Orthorhombic La2Ni2Ag from first principles

The starting structure is a calculated one from the Alexandria database (agm005835266).

The geometry is from PBEsol (VASP, 450 eV cutoff) under symmetry constraints. Values from the machine-learned potential MACE-MPA-0 follow a separate relaxation.

Computing times, on virtual CPUs of a shared Intel Xeon server
Method | k-points | One run
PBEsol (VASP) | 11×11×11 | not given
r2SCAN-L (VASP) | 11×11×11 | not given
MACE-MPA-0 | n/a | under 1 s on 1 CPU
PBEsol+DMFT (w2dynamics) | 10×10×10 | 7.1 min on 8 CPUs
One run is the wall time to compute the 5-atom cell from scratch, at fixed geometry with those k-points, plus any analysis of its bands, orbitals and charges, which differs between methods. DMFT's k-points and times are for primitive cells, which can have fewer atoms, and one run covers its bands and all the iterations of its loop.

The properties listed below are for a state with no moment on Ni. The density of states is a broadened average over interpolated bands, and can be 20% or more from the value at the Fermi level itself.

{"space_group": "Cmmm (No. 65)", "abc_angstrom": [3.954, 13.895, 3.818], "angles": [90, 90, 90], "sites": [["Ni", "4j", 0, 0.303, 0.5], ["Ag", "2c", 0, 0.5, 0.5], ["La", "4i", 0, 0.1342, 0]]}

Method | Formation energy (eV/atom) | Volume per atom (Å³) | Bulk modulus (GPa) | Density of states at E_F (states/eV per atom)
PBEsol | −0.320 | 20.98 | n/a | 0.78
MACE-MPA-0 | −0.367 | 22.39 | 54 | n/a

It has no band gap in PBEsol, and the states at the Fermi level are mainly Ni d and La d. Dynamical mean-field theory (PBEsol+DMFT in w2dynamics; U = 8.5 eV and J = 0.93 eV on Ni d; no 4f states) describes the paramagnet at 600 K. Such results depend on U and J. The paramagnet is a Fermi liquid. It has a mass enhancement of 1.1 and no large unscreened d moment.

At 0 K, MACE-MPA-0 finds no imaginary vibration in a supercell of 80 atoms.